Relaxed structures: AlN

In AlN, every Al atom was replaced by B, Sc or Ga. Each began in the structure of AlN, and the atoms and the lattice relaxed within its symmetry.

ScN (R3m), relaxed in r2SCAN:
{"group": "R3m", "cell": {"a": 3.48, "c": 41.131}, "sites": [["N", "3a", 0, 0, 0.0822], ["N", "3a", 0, 0, 0.215], ["N", "3a", 0, 0, 0.4824], ["N", "3a", 0, 0, 0.6829], ["N", "3a", 0, 0, 0.9494], ["Sc", "3a", 0, 0, 0.0011], ["Sc", "3a", 0, 0, 0.1338], ["Sc", "3a", 0, 0, 0.2666], ["Sc", "3a", 0, 0, 0.533], ["Sc", "3a", 0, 0, 0.7336]]}

ScN (R3m), relaxed in PBEsol:
{"group": "R3m", "cell": {"a": 3.462, "c": 40.751}, "sites": [["N", "3a", 0, 0, 0.0821], ["N", "3a", 0, 0, 0.2148], ["N", "3a", 0, 0, 0.4823], ["N", "3a", 0, 0, 0.6829], ["N", "3a", 0, 0, 0.9494], ["Sc", "3a", 0, 0, 0.0012], ["Sc", "3a", 0, 0, 0.1339], ["Sc", "3a", 0, 0, 0.2666], ["Sc", "3a", 0, 0, 0.5331], ["Sc", "3a", 0, 0, 0.7337]]}
